Relaxed structures: W2GeSi3

In W2GeSi3, every W atom was replaced by Ti or Mo. Each began in the structure of W2GeSi3, and the atoms and the lattice relaxed within its symmetry.

W2GeSi3 (P4/mmm), relaxed in PBEsol (our DFT code):
{"group": "P4/mmm", "cell": {"a": 4.568, "c": 7.905}, "sites": [["Ge", "2h", 0.5, 0.5, 0.1683], ["Si", "2g", 0, 0, 0.1643], ["Si", "4i", 0, 0.5, 0.3371], ["W", "1b", 0, 0, 0.5], ["W", "1d", 0.5, 0.5, 0.5], ["W", "2f", 0, 0.5, 0]]}

W2GeSi3 (P4/mmm), relaxed in LDA (GPAW):
{"group": "P4/mmm", "cell": {"a": 4.544, "c": 7.868}, "sites": [["Ge", "2h", 0.5, 0.5, 0.1681], ["Si", "2g", 0, 0, 0.1642], ["Si", "4i", 0, 0.5, 0.3372], ["W", "1b", 0, 0, 0.5], ["W", "1d", 0.5, 0.5, 0.5], ["W", "2f", 0, 0.5, 0]]}

W2GeSi3 (P4/mmm), relaxed in BEEF-vdW (VASP):
{"group": "P4/mmm", "cell": {"a": 4.603, "c": 7.963}, "sites": [["Ge", "2h", 0.5, 0.5, 0.1687], ["Si", "2g", 0, 0, 0.1646], ["Si", "4i", 0, 0.5, 0.3372], ["W", "1b", 0, 0, 0.5], ["W", "1d", 0.5, 0.5, 0.5], ["W", "2f", 0, 0.5, 0]]}

W2GeSi3 (P4/mmm), relaxed in SCAN (VASP):
{"group": "P4/mmm", "cell": {"a": 4.564, "c": 7.879}, "sites": [["Ge", "2h", 0.5, 0.5, 0.1669], ["Si", "2g", 0, 0, 0.1636], ["Si", "4i", 0, 0.5, 0.3374], ["W", "1b", 0, 0, 0.5], ["W", "1d", 0.5, 0.5, 0.5], ["W", "2f", 0, 0.5, 0]]}

W2GeSi3 (P4/mmm), relaxed in HSE06 (our DFT code):
{"group": "P4/mmm", "cell": {"a": 4.574, "c": 7.888}, "sites": [["Ge", "2h", 0.5, 0.5, 0.1676], ["Si", "2g", 0, 0, 0.1634], ["Si", "4i", 0, 0.5, 0.3378], ["W", "1b", 0, 0, 0.5], ["W", "1d", 0.5, 0.5, 0.5], ["W", "2f", 0, 0.5, 0]]}

Ti2GeSi3 (P4/mmm), unstable to distortion according to a learned potential, relaxed in r2SCAN (our DFT code):
{"group": "P4/mmm", "cell": {"a": 4.575, "c": 8.36}, "sites": [["Ge", "2h", 0.5, 0.5, 0.1782], ["Si", "2g", 0, 0, 0.1775], ["Si", "4i", 0, 0.5, 0.3379], ["Ti", "1b", 0, 0, 0.5], ["Ti", "1d", 0.5, 0.5, 0.5], ["Ti", "2f", 0, 0.5, 0]]}

Ti2GeSi3 (P4/mmm), unstable to distortion according to a learned potential, relaxed in PBEsol (our DFT code):
{"group": "P4/mmm", "cell": {"a": 4.554, "c": 8.327}, "sites": [["Ge", "2h", 0.5, 0.5, 0.1752], ["Si", "2g", 0, 0, 0.1736], ["Si", "4i", 0, 0.5, 0.3371], ["Ti", "1b", 0, 0, 0.5], ["Ti", "1d", 0.5, 0.5, 0.5], ["Ti", "2f", 0, 0.5, 0]]}

Ti2GeSi3 (P4/mmm), unstable to distortion according to a learned potential, relaxed in BEEF-vdW (VASP):
{"group": "P4/mmm", "cell": {"a": 4.587, "c": 8.401}, "sites": [["Ge", "2h", 0.5, 0.5, 0.1769], ["Si", "2g", 0, 0, 0.1762], ["Si", "4i", 0, 0.5, 0.3378], ["Ti", "1b", 0, 0, 0.5], ["Ti", "1d", 0.5, 0.5, 0.5], ["Ti", "2f", 0, 0.5, 0]]}

Ti2GeSi3 (P4/mmm), unstable to distortion according to a learned potential, relaxed in SCAN (VASP):
{"group": "P4/mmm", "cell": {"a": 4.571, "c": 8.39}, "sites": [["Ge", "2h", 0.5, 0.5, 0.175], ["Si", "2g", 0, 0, 0.1754], ["Si", "4i", 0, 0.5, 0.3351], ["Ti", "1b", 0, 0, 0.5], ["Ti", "1d", 0.5, 0.5, 0.5], ["Ti", "2f", 0, 0.5, 0]]}

Ti2GeSi3 (P4/mmm), unstable to distortion according to a learned potential, relaxed in HSE06 (our DFT code):
{"group": "P4/mmm", "cell": {"a": 4.557, "c": 8.372}, "sites": [["Ge", "2h", 0.5, 0.5, 0.179], ["Si", "2g", 0, 0, 0.1787], ["Si", "4i", 0, 0.5, 0.3402], ["Ti", "1b", 0, 0, 0.5], ["Ti", "1d", 0.5, 0.5, 0.5], ["Ti", "2f", 0, 0.5, 0]]}

Mo2GeSi3 (P4/mmm), relaxed in PBEsol (our DFT code):
{"group": "P4/mmm", "cell": {"a": 4.551, "c": 7.909}, "sites": [["Ge", "2h", 0.5, 0.5, 0.1678], ["Mo", "1b", 0, 0, 0.5], ["Mo", "1d", 0.5, 0.5, 0.5], ["Mo", "2f", 0, 0.5, 0], ["Si", "2g", 0, 0, 0.1637], ["Si", "4i", 0, 0.5, 0.3378]]}

Mo2GeSi3 (P4/mmm), relaxed in LDA (GPAW):
{"group": "P4/mmm", "cell": {"a": 4.528, "c": 7.869}, "sites": [["Ge", "2h", 0.5, 0.5, 0.1676], ["Mo", "1b", 0, 0, 0.5], ["Mo", "1d", 0.5, 0.5, 0.5], ["Mo", "2f", 0, 0.5, 0], ["Si", "2g", 0, 0, 0.1637], ["Si", "4i", 0, 0.5, 0.3378]]}

Mo2GeSi3 (P4/mmm), relaxed in BEEF-vdW (VASP):
{"group": "P4/mmm", "cell": {"a": 4.59, "c": 7.972}, "sites": [["Ge", "2h", 0.5, 0.5, 0.1682], ["Mo", "1b", 0, 0, 0.5], ["Mo", "1d", 0.5, 0.5, 0.5], ["Mo", "2f", 0, 0.5, 0], ["Si", "2g", 0, 0, 0.1639], ["Si", "4i", 0, 0.5, 0.3379]]}

Mo2GeSi3 (P4/mmm), relaxed in SCAN (VASP):
{"group": "P4/mmm", "cell": {"a": 4.557, "c": 7.914}, "sites": [["Ge", "2h", 0.5, 0.5, 0.1664], ["Mo", "1b", 0, 0, 0.5], ["Mo", "1d", 0.5, 0.5, 0.5], ["Mo", "2f", 0, 0.5, 0], ["Si", "2g", 0, 0, 0.1633], ["Si", "4i", 0, 0.5, 0.3379]]}

Mo2GeSi3 (P4/mmm), relaxed in HSE06 (our DFT code):
{"group": "P4/mmm", "cell": {"a": 4.553, "c": 7.89}, "sites": [["Ge", "2h", 0.5, 0.5, 0.167], ["Mo", "1b", 0, 0, 0.5], ["Mo", "1d", 0.5, 0.5, 0.5], ["Mo", "2f", 0, 0.5, 0], ["Si", "2g", 0, 0, 0.1626], ["Si", "4i", 0, 0.5, 0.3385]]}

Ti2GeSi3 (P4/mmm), held on the lattice of W2GeSi3, relaxed in r2SCAN (our DFT code):
{"group": "P4/mmm", "cell": {"a": 4.584, "c": 7.895}, "sites": [["Ge", "2h", 0.5, 0.5, 0.1732], ["Si", "2g", 0, 0, 0.1686], ["Si", "4i", 0, 0.5, 0.3366], ["Ti", "1b", 0, 0, 0.5], ["Ti", "1d", 0.5, 0.5, 0.5], ["Ti", "2f", 0, 0.5, 0]]}

Ti2GeSi3 (P4/mmm), held on the lattice of W2GeSi3, relaxed in PBEsol (our DFT code):
{"group": "P4/mmm", "cell": {"a": 4.568, "c": 7.905}, "sites": [["Ge", "2h", 0.5, 0.5, 0.1721], ["Si", "2g", 0, 0, 0.1682], ["Si", "4i", 0, 0.5, 0.3366], ["Ti", "1b", 0, 0, 0.5], ["Ti", "1d", 0.5, 0.5, 0.5], ["Ti", "2f", 0, 0.5, 0]]}

Ti2GeSi3 (P4/mmm), held on the lattice of W2GeSi3, relaxed in BEEF-vdW (VASP):
{"group": "P4/mmm", "cell": {"a": 4.603, "c": 7.962}, "sites": [["Ge", "2h", 0.5, 0.5, 0.173], ["Si", "2g", 0, 0, 0.169], ["Si", "4i", 0, 0.5, 0.3369], ["Ti", "1b", 0, 0, 0.5], ["Ti", "1d", 0.5, 0.5, 0.5], ["Ti", "2f", 0, 0.5, 0]]}

Ti2GeSi3 (P4/mmm), held on the lattice of W2GeSi3, relaxed in SCAN (VASP):
{"group": "P4/mmm", "cell": {"a": 4.564, "c": 7.879}, "sites": [["Ge", "2h", 0.5, 0.5, 0.1707], ["Si", "2g", 0, 0, 0.17], ["Si", "4i", 0, 0.5, 0.3345], ["Ti", "1b", 0, 0, 0.5], ["Ti", "1d", 0.5, 0.5, 0.5], ["Ti", "2f", 0, 0.5, 0]]}

Ti2GeSi3 (P4/mmm), held on the lattice of W2GeSi3, relaxed in HSE06 (our DFT code):
{"group": "P4/mmm", "cell": {"a": 4.574, "c": 7.888}, "sites": [["Ge", "2h", 0.5, 0.5, 0.1731], ["Si", "2g", 0, 0, 0.1684], ["Si", "4i", 0, 0.5, 0.3369], ["Ti", "1b", 0, 0, 0.5], ["Ti", "1d", 0.5, 0.5, 0.5], ["Ti", "2f", 0, 0.5, 0]]}
